Relaxed structures: SnPbTe2

One point defect at a time was put into SnPbTe2: Te vacancy (next to 5 Pb and 1 Sn); Pb-on-Te antisite (next to 5 Pb and 1 Sn); Pb vacancy. The perfect cell has 32 atoms. Its lattice was held, and the atoms relaxed.

A neutral Te vacancy (next to 5 Pb and 1 Sn) in SnPbTe2 (P4/nmm), 32-atom cell, relaxed in PBEsol (VASP):
31
Lattice="-9.0019 0 0 0 9.0019 0 4.5009 4.5009 -12.7653" pbc="T T T"
Sn 0.034 4.507 -12.72
Te -2.276 6.75 -12.681
Te 2.242 6.75 -12.695
Sn -4.502 9.044 -12.723
Sn 0.034 8.993 -12.72
Te -2.261 11.251 -12.692
Sn -4.502 13.458 -12.723
Sn -2.196 6.75 -9.69
Sn 2.278 11.251 -9.736
Te -4.516 4.488 -9.588
Te -0.013 4.513 -9.56
Sn 2.284 6.75 -9.563
Te -4.516 9.012 -9.588
Te -0.013 8.987 -9.56
Sn -2.199 11.251 -9.551
Pb -4.564 4.364 -6.368
Te -6.717 6.75 -6.394
Pb -4.564 9.136 -6.368
Te -2.196 11.251 -6.395
Te 2.154 11.251 -6.443
Pb -0.189 4.792 -6.316
Pb -0.189 8.707 -6.316
Pb -2.126 6.75 -3.742
Pb -6.669 2.249 -3.297
Pb -2.209 2.249 -3.166
Pb -6.696 6.75 -3.156
Te -4.453 4.523 -3.116
Te 0.004 4.521 -3.126
Te -4.453 8.977 -3.116
Te 0.004 8.979 -3.126
Te -2.269 6.75 -0.024

A neutral Pb-on-Te antisite (next to 5 Pb and 1 Sn) in SnPbTe2 (P4/nmm), 32-atom cell, spin-polarized, relaxed in PBEsol (VASP):
{"group": "I4mm", "cell": {"a": 9.002, "c": 25.531}, "sites": [["Pb", "2a", 0, 0, 0.3753], ["Pb", "2a", 0, 0, 0.5011], ["Pb", "2a", 0, 0, 0.8738], ["Pb", "4b", 0, 0.5, 0.3759], ["Pb", "8c", 0.2483, 0.2483, 0.5005], ["Sn", "2a", 0, 0, 0.1265], ["Sn", "2a", 0, 0, 0.6223], ["Sn", "4b", 0, 0.5, 0.1255], ["Sn", "8c", 0.2496, 0.2496, 0.7496], ["Te", "2a", 0, 0, 0.0017], ["Te", "2a", 0, 0, 0.248], ["Te", "2a", 0, 0, 0.7472], ["Te", "4b", 0, 0.5, 0.0024], ["Te", "4b", 0, 0.5, 0.2489], ["Te", "8c", 0.2498, 0.2498, 0.8726], ["Te", "8c", 0.2499, 0.2499, 0.1271]]}

A neutral Pb vacancy in SnPbTe2 (P4/nmm), 32-atom cell, relaxed in PBEsol (VASP):
{"group": "I4mm", "cell": {"a": 9.002, "c": 25.531}, "sites": [["Pb", "2a", 0, 0, 0.749], ["Pb", "4b", 0, 0.5, 0.2499], ["Pb", "8c", 0.2494, 0.2494, 0.1276], ["Sn", "2a", 0, 0, 0.0027], ["Sn", "2a", 0, 0, 0.4947], ["Sn", "4b", 0, 0.5, 0.4998], ["Sn", "8c", 0.2499, 0.2499, 0.3717], ["Te", "2a", 0, 0, 0.1201], ["Te", "2a", 0, 0, 0.3766], ["Te", "2a", 0, 0, 0.6214], ["Te", "2a", 0, 0, 0.8768], ["Te", "4b", 0, 0.5, 0.1228], ["Te", "4b", 0, 0.5, 0.3772], ["Te", "8c", 0.2458, 0.2458, 0.254], ["Te", "8c", 0.2499, 0.2499, 0.9991]]}
